Relaxed structures: Ag2AlBS4

In Ag2AlBS4, one B atom in 5 was replaced by Zn, Ga or In. All runs used one cell of 40 atoms, in which the atoms and the lattice relaxed.

Ag2AlBS4 (I-4), relaxed in SOGGA (VASP):
{"group": "I-4", "cell": {"a": 5.451, "c": 9.64}, "sites": [["Ag", "2a", 0, 0, 0], ["Ag", "2c", 0, 0.5, 0.25], ["Al", "2b", 0, 0, 0.5], ["B", "2d", 0, 0.5, 0.75], ["S", "8g", 0.1894, 0.7205, 0.6366]]}

Ag2AlBS4 (I-4), relaxed in r2SCAN+D4 (our DFT code):
{"group": "I-4", "cell": {"a": 5.568, "c": 9.503}, "sites": [["Ag", "2a", 0, 0, 0], ["Ag", "2c", 0, 0.5, 0.25], ["Al", "2b", 0, 0, 0.5], ["B", "2d", 0, 0.5, 0.75], ["S", "8g", 0.1829, 0.7217, 0.6353]]}

Ag2AlBS4 (I-4), relaxed in HSE06 (our DFT code):
{"group": "I-4", "cell": {"a": 5.596, "c": 9.561}, "sites": [["Ag", "2a", 0, 0, 0], ["Ag", "2c", 0, 0.5, 0.25], ["Al", "2b", 0, 0, 0.5], ["B", "2d", 0, 0.5, 0.75], ["S", "8g", 0.1806, 0.721, 0.6355]]}

Zn substituting for B in Ag2AlBS4 (I-4), 1 in 5, relaxed in r2SCAN (our DFT code):
{"group": "I-4", "cell": {"a": 12.527, "c": 9.745}, "sites": [["Ag", "2b", 0, 0, 0.5], ["Ag", "2d", 0, 0.5, 0.75], ["Ag", "8g", 0.0979, 0.8001, 0.2414], ["Ag", "8g", 0.0992, 0.2986, 0.9793], ["Al", "2a", 0, 0, 0], ["Al", "8g", 0.0952, 0.2896, 0.5102], ["B", "8g", 0.1034, 0.8035, 0.7544], ["S", "8g", 0.0248, 0.163, 0.6502], ["S", "8g", 0.037, 0.6447, 0.3859], ["S", "8g", 0.0751, 0.1326, 0.1263], ["S", "8g", 0.0784, 0.6747, 0.8626], ["S", "8g", 0.2218, 0.2258, 0.3631], ["Zn", "2c", 0, 0.5, 0.25]]}

Zn substituting for B in Ag2AlBS4 (I-4), 1 in 5, relaxed in PBEsol (our DFT code):
{"group": "I-4", "cell": {"a": 12.289, "c": 9.846}, "sites": [["Ag", "2a", 0, 0, 0], ["Ag", "2d", 0, 0.5, 0.75], ["Ag", "8g", 0.0978, 0.3026, 0.4935], ["Ag", "8g", 0.0993, 0.7971, 0.2301], ["Al", "2c", 0, 0.5, 0.25], ["Al", "8g", 0.0952, 0.7904, 0.7592], ["B", "8g", 0.1043, 0.3029, 0.0039], ["S", "8g", 0.0239, 0.6612, 0.8987], ["S", "8g", 0.0405, 0.1456, 0.6345], ["S", "8g", 0.0743, 0.6351, 0.3781], ["S", "8g", 0.0753, 0.1739, 0.1115], ["S", "8g", 0.2245, 0.7285, 0.6109], ["Zn", "2b", 0, 0, 0.5]]}

Zn substituting for B in Ag2AlBS4 (I-4), 1 in 5, relaxed in SOGGA (VASP):
{"group": "I-4", "cell": {"a": 12.236, "c": 9.803}, "sites": [["Ag", "2b", 0, 0, 0.5], ["Ag", "2d", 0, 0.5, 0.75], ["Ag", "8g", 0.0976, 0.8031, 0.2426], ["Ag", "8g", 0.0996, 0.2968, 0.9777], ["Al", "2a", 0, 0, 0], ["Al", "8g", 0.0945, 0.2903, 0.5093], ["B", "8g", 0.1047, 0.8031, 0.7542], ["S", "8g", 0.0236, 0.1606, 0.6493], ["S", "8g", 0.0419, 0.6458, 0.3844], ["S", "8g", 0.0743, 0.1358, 0.1276], ["S", "8g", 0.0754, 0.6736, 0.8613], ["S", "8g", 0.2241, 0.2289, 0.3606], ["Zn", "2c", 0, 0.5, 0.25]]}

Zn substituting for B in Ag2AlBS4 (I-4), 1 in 5, relaxed in r2SCAN+D4 (our DFT code):
{"group": "I-4", "cell": {"a": 12.479, "c": 9.698}, "sites": [["Ag", "2b", 0, 0, 0.5], ["Ag", "2d", 0, 0.5, 0.75], ["Ag", "8g", 0.0983, 0.8, 0.24], ["Ag", "8g", 0.0988, 0.2987, 0.9788], ["Al", "2a", 0, 0, 0], ["Al", "8g", 0.0949, 0.2895, 0.5103], ["B", "8g", 0.1036, 0.8035, 0.7545], ["S", "8g", 0.0249, 0.1626, 0.6506], ["S", "8g", 0.0374, 0.6449, 0.3856], ["S", "8g", 0.075, 0.133, 0.1259], ["S", "8g", 0.0784, 0.6744, 0.8625], ["S", "8g", 0.2218, 0.2258, 0.3634], ["Zn", "2c", 0, 0.5, 0.25]]}

Ga substituting for B in Ag2AlBS4 (I-4), 1 in 5, relaxed in r2SCAN (our DFT code):
{"group": "I-4", "cell": {"a": 12.558, "c": 9.712}, "sites": [["Ag", "2b", 0, 0, 0.5], ["Ag", "2d", 0, 0.5, 0.75], ["Ag", "8g", 0.0971, 0.2955, 0.9835], ["Ag", "8g", 0.1001, 0.8027, 0.2395], ["Al", "2a", 0, 0, 0], ["Al", "8g", 0.0983, 0.2913, 0.5093], ["B", "8g", 0.1026, 0.8026, 0.7528], ["Ga", "2c", 0, 0.5, 0.25], ["S", "8g", 0.0244, 0.1652, 0.6457], ["S", "8g", 0.0361, 0.643, 0.3835], ["S", "8g", 0.0754, 0.1305, 0.1291], ["S", "8g", 0.0771, 0.6745, 0.8619], ["S", "8g", 0.2234, 0.2252, 0.3643]]}

Ga substituting for B in Ag2AlBS4 (I-4), 1 in 5, relaxed in PBEsol (our DFT code):
{"group": "I-4", "cell": {"a": 12.305, "c": 9.837}, "sites": [["Ag", "2b", 0, 0, 0.5], ["Ag", "2d", 0, 0.5, 0.75], ["Ag", "8g", 0.0976, 0.2947, 0.9832], ["Ag", "8g", 0.0995, 0.8046, 0.2416], ["Al", "2a", 0, 0, 0], ["Al", "8g", 0.0983, 0.2917, 0.509], ["B", "8g", 0.1034, 0.8023, 0.7526], ["Ga", "2c", 0, 0.5, 0.25], ["S", "8g", 0.0238, 0.1631, 0.645], ["S", "8g", 0.0398, 0.6446, 0.383], ["S", "8g", 0.0742, 0.6737, 0.8607], ["S", "8g", 0.0744, 0.1332, 0.1304], ["S", "8g", 0.2259, 0.2277, 0.3621]]}

Ga substituting for B in Ag2AlBS4 (I-4), 1 in 5, relaxed in SOGGA (VASP):
{"group": "I-4", "cell": {"a": 12.251, "c": 9.797}, "sites": [["Ag", "2b", 0, 0, 0.5], ["Ag", "2d", 0, 0.5, 0.75], ["Ag", "8g", 0.0976, 0.2946, 0.9823], ["Ag", "8g", 0.0995, 0.805, 0.2409], ["Al", "2a", 0, 0, 0], ["Al", "8g", 0.098, 0.2917, 0.509], ["B", "8g", 0.1036, 0.8023, 0.7526], ["Ga", "2c", 0, 0.5, 0.25], ["S", "8g", 0.0238, 0.1626, 0.6454], ["S", "8g", 0.0407, 0.6448, 0.3827], ["S", "8g", 0.074, 0.6735, 0.8604], ["S", "8g", 0.0745, 0.1337, 0.1302], ["S", "8g", 0.226, 0.228, 0.362]]}

Ga substituting for B in Ag2AlBS4 (I-4), 1 in 5, relaxed in r2SCAN+D4 (our DFT code):
{"group": "I-4", "cell": {"a": 12.511, "c": 9.665}, "sites": [["Ag", "2a", 0, 0, 0], ["Ag", "2d", 0, 0.5, 0.75], ["Ag", "8g", 0.097, 0.7956, 0.2331], ["Ag", "8g", 0.1002, 0.3028, 0.4887], ["Al", "2c", 0, 0.5, 0.25], ["Al", "8g", 0.0981, 0.7913, 0.7594], ["B", "8g", 0.1027, 0.3026, 0.0028], ["Ga", "2b", 0, 0, 0.5], ["S", "8g", 0.0246, 0.6649, 0.8958], ["S", "8g", 0.0366, 0.1433, 0.6333], ["S", "8g", 0.0753, 0.6308, 0.3788], ["S", "8g", 0.077, 0.1742, 0.1118], ["S", "8g", 0.2235, 0.7254, 0.6144]]}

Ga substituting for B in Ag2AlBS4 (I-4), 1 in 5, relaxed in HSE06 (our DFT code):
{"group": "I-4", "cell": {"a": 12.578, "c": 9.731}, "sites": [["Ag", "2b", 0, 0, 0.5], ["Ag", "2d", 0, 0.5, 0.75], ["Ag", "8g", 0.0974, 0.2957, 0.9844], ["Ag", "8g", 0.0997, 0.8025, 0.2409], ["Al", "2a", 0, 0, 0], ["Al", "8g", 0.0988, 0.291, 0.5097], ["B", "8g", 0.1025, 0.8025, 0.7528], ["Ga", "2c", 0, 0.5, 0.25], ["S", "8g", 0.024, 0.1657, 0.646], ["S", "8g", 0.0351, 0.6428, 0.384], ["S", "8g", 0.0759, 0.1298, 0.1293], ["S", "8g", 0.0775, 0.6753, 0.8618], ["S", "8g", 0.2232, 0.2246, 0.3639]]}

In substituting for B in Ag2AlBS4 (I-4), 1 in 5, relaxed in r2SCAN (our DFT code):
{"group": "I-4", "cell": {"a": 12.574, "c": 9.816}, "sites": [["Ag", "2b", 0, 0, 0.5], ["Ag", "2d", 0, 0.5, 0.75], ["Ag", "8g", 0.0969, 0.2919, 0.9736], ["Ag", "8g", 0.0998, 0.8032, 0.2354], ["Al", "2a", 0, 0, 0], ["Al", "8g", 0.0969, 0.2874, 0.5138], ["B", "8g", 0.1043, 0.8042, 0.7541], ["In", "2c", 0, 0.5, 0.25], ["S", "8g", 0.0238, 0.1622, 0.6506], ["S", "8g", 0.0416, 0.6518, 0.3949], ["S", "8g", 0.075, 0.1316, 0.1263], ["S", "8g", 0.0799, 0.6747, 0.8604], ["S", "8g", 0.2198, 0.2264, 0.3631]]}

In substituting for B in Ag2AlBS4 (I-4), 1 in 5, relaxed in PBEsol (our DFT code):
{"group": "I-4", "cell": {"a": 12.325, "c": 9.928}, "sites": [["Ag", "2a", 0, 0, 0], ["Ag", "2d", 0, 0.5, 0.75], ["Ag", "8g", 0.0977, 0.7907, 0.224], ["Ag", "8g", 0.0992, 0.3057, 0.4886], ["Al", "2c", 0, 0.5, 0.25], ["Al", "8g", 0.0971, 0.7882, 0.7631], ["B", "8g", 0.1051, 0.3037, 0.0038], ["In", "2b", 0, 0, 0.5], ["S", "8g", 0.0228, 0.6603, 0.8991], ["S", "8g", 0.0453, 0.1533, 0.6441], ["S", "8g", 0.0741, 0.6342, 0.378], ["S", "8g", 0.0766, 0.174, 0.1094], ["S", "8g", 0.2223, 0.7293, 0.6106]]}

In substituting for B in Ag2AlBS4 (I-4), 1 in 5, relaxed in SOGGA (VASP):
{"group": "I-4", "cell": {"a": 12.266, "c": 9.89}, "sites": [["Ag", "2b", 0, 0, 0.5], ["Ag", "2d", 0, 0.5, 0.75], ["Ag", "8g", 0.0978, 0.2902, 0.9722], ["Ag", "8g", 0.0993, 0.806, 0.2376], ["Al", "2a", 0, 0, 0], ["Al", "8g", 0.0964, 0.2882, 0.5133], ["B", "8g", 0.1054, 0.8039, 0.7539], ["In", "2c", 0, 0.5, 0.25], ["S", "8g", 0.0226, 0.1597, 0.6496], ["S", "8g", 0.0467, 0.6535, 0.3941], ["S", "8g", 0.0741, 0.1348, 0.1277], ["S", "8g", 0.0766, 0.6737, 0.8591], ["S", "8g", 0.222, 0.2298, 0.3605]]}

In substituting for B in Ag2AlBS4 (I-4), 1 in 5, relaxed in r2SCAN+D4 (our DFT code):
{"group": "I-4", "cell": {"a": 12.523, "c": 9.772}, "sites": [["Ag", "2b", 0, 0, 0.5], ["Ag", "2d", 0, 0.5, 0.75], ["Ag", "8g", 0.0967, 0.292, 0.9729], ["Ag", "8g", 0.0998, 0.8032, 0.2345], ["Al", "2a", 0, 0, 0], ["Al", "8g", 0.0966, 0.2874, 0.5139], ["B", "8g", 0.1044, 0.8042, 0.7542], ["In", "2c", 0, 0.5, 0.25], ["S", "8g", 0.0239, 0.1617, 0.6509], ["S", "8g", 0.0422, 0.6521, 0.3949], ["S", "8g", 0.075, 0.132, 0.126], ["S", "8g", 0.0799, 0.6744, 0.8603], ["S", "8g", 0.2198, 0.2266, 0.3632]]}

In substituting for B in Ag2AlBS4 (I-4), 1 in 5, relaxed in HSE06 (our DFT code):
{"group": "I-4", "cell": {"a": 12.596, "c": 9.826}, "sites": [["Ag", "2b", 0, 0, 0.5], ["Ag", "2d", 0, 0.5, 0.75], ["Ag", "8g", 0.097, 0.2926, 0.9757], ["Ag", "8g", 0.099, 0.8031, 0.2376], ["Al", "2a", 0, 0, 0], ["Al", "8g", 0.0978, 0.2873, 0.514], ["B", "8g", 0.104, 0.8039, 0.7541], ["In", "2c", 0, 0.5, 0.25], ["S", "8g", 0.0234, 0.1629, 0.6506], ["S", "8g", 0.04, 0.6512, 0.3949], ["S", "8g", 0.0757, 0.1308, 0.1268], ["S", "8g", 0.0801, 0.6754, 0.8605], ["S", "8g", 0.22, 0.2257, 0.3626]]}
